Relaxed structures: BaAgAl2

In BaAgAl2, a fraction x of the Ag atoms was replaced by Mg. Every composition used one cell of 8 atoms with 2 of these sites, and the atoms and the lattice relaxed.

BaAgAl2 (C2/m), relaxed in r2SCAN (our DFT code):
{"group": "C2/m", "cell": {"a": 7.758, "b": 4.48, "c": 6.747, "beta": 112.56}, "sites": [["Ag", "2d", 0, 0.5, 0.5], ["Al", "4i", 0.198, 0, 0.5947], ["Ba", "2a", 0, 0, 0]]}

BaAgAl2 (C2/m), relaxed in PBEsol (our DFT code):
{"group": "C2/m", "cell": {"a": 7.685, "b": 4.437, "c": 6.604, "beta": 112.83}, "sites": [["Ag", "2d", 0, 0.5, 0.5], ["Al", "4i", 0.1997, 0, 0.5996], ["Ba", "2a", 0, 0, 0]]}

BaAgAl2 (C2/m), relaxed in BEEF-vdW (VASP):
{"group": "C2/m", "cell": {"a": 7.866, "b": 4.538, "c": 6.7, "beta": 113.02}, "sites": [["Ag", "2d", 0, 0.5, 0.5], ["Al", "4i", 0.1998, 0, 0.5998], ["Ba", "2a", 0, 0, 0]]}

BaAgAl2 (C2/m), relaxed in HSE06 (our DFT code):
{"group": "C2/m", "cell": {"a": 7.784, "b": 4.499, "c": 6.761, "beta": 112.62}, "sites": [["Ag", "2d", 0, 0.5, 0.5], ["Al", "4i", 0.199, 0, 0.5972], ["Ba", "2a", 0, 0, 0]]}

Ba2MgAgAl4 (C2/m), relaxed in PBEsol (our DFT code):
{"group": "C2/m", "cell": {"a": 12.491, "b": 4.515, "c": 7.993, "beta": 103.7}, "sites": [["Ag", "2b", 0, 0.5, 0], ["Al", "4i", 0.0454, 0, 0.8578], ["Al", "4i", 0.0637, 0.5, 0.338], ["Ba", "4i", 0.2418, 0.5, 0.7538], ["Mg", "2c", 0, 0, 0.5]]}

Ba2MgAgAl4 (C2/m), relaxed in BEEF-vdW (VASP):
{"group": "C2/m", "cell": {"a": 12.638, "b": 4.618, "c": 8.052, "beta": 102.76}, "sites": [["Ag", "2b", 0, 0.5, 0], ["Al", "4i", 0.0465, 0, 0.8556], ["Al", "4i", 0.0612, 0.5, 0.343], ["Ba", "4i", 0.2436, 0.5, 0.7522], ["Mg", "2c", 0, 0, 0.5]]}

Ba2MgAgAl4 (C2/m), relaxed in HSE06 (our DFT code):
{"group": "C2/m", "cell": {"a": 12.753, "b": 4.575, "c": 8.053, "beta": 103.0}, "sites": [["Ag", "2b", 0, 0.5, 0], ["Al", "4i", 0.0441, 0, 0.8555], ["Al", "4i", 0.0601, 0.5, 0.3398], ["Ba", "4i", 0.2429, 0.5, 0.7514], ["Mg", "2c", 0, 0, 0.5]]}

BaMgAl2 (C2/m), relaxed in r2SCAN (our DFT code):
{"group": "C2/m", "cell": {"a": 8.152, "b": 4.709, "c": 6.783, "beta": 113.62}, "sites": [["Al", "4i", 0.2024, 0, 0.6074], ["Ba", "2a", 0, 0, 0], ["Mg", "2d", 0, 0.5, 0.5]]}

BaMgAl2 (C2/m), relaxed in PBEsol (our DFT code):
{"group": "C2/m", "cell": {"a": 8.135, "b": 4.694, "c": 6.599, "beta": 114.25}, "sites": [["Al", "4i", 0.2039, 0, 0.6119], ["Ba", "2a", 0, 0, 0], ["Mg", "2d", 0, 0.5, 0.5]]}

BaMgAl2 (C2/m), relaxed in BEEF-vdW (VASP):
{"group": "C2/m", "cell": {"a": 8.185, "b": 4.728, "c": 6.71, "beta": 114.0}, "sites": [["Al", "4i", 0.2042, 0, 0.613], ["Ba", "2a", 0, 0, 0], ["Mg", "2d", 0, 0.5, 0.5]]}

BaMgAl2 (C2/m), relaxed in HSE06 (our DFT code):
{"group": "C2/m", "cell": {"a": 8.155, "b": 4.713, "c": 6.762, "beta": 113.72}, "sites": [["Al", "4i", 0.2033, 0, 0.6105], ["Ba", "2a", 0, 0, 0], ["Mg", "2d", 0, 0.5, 0.5]]}
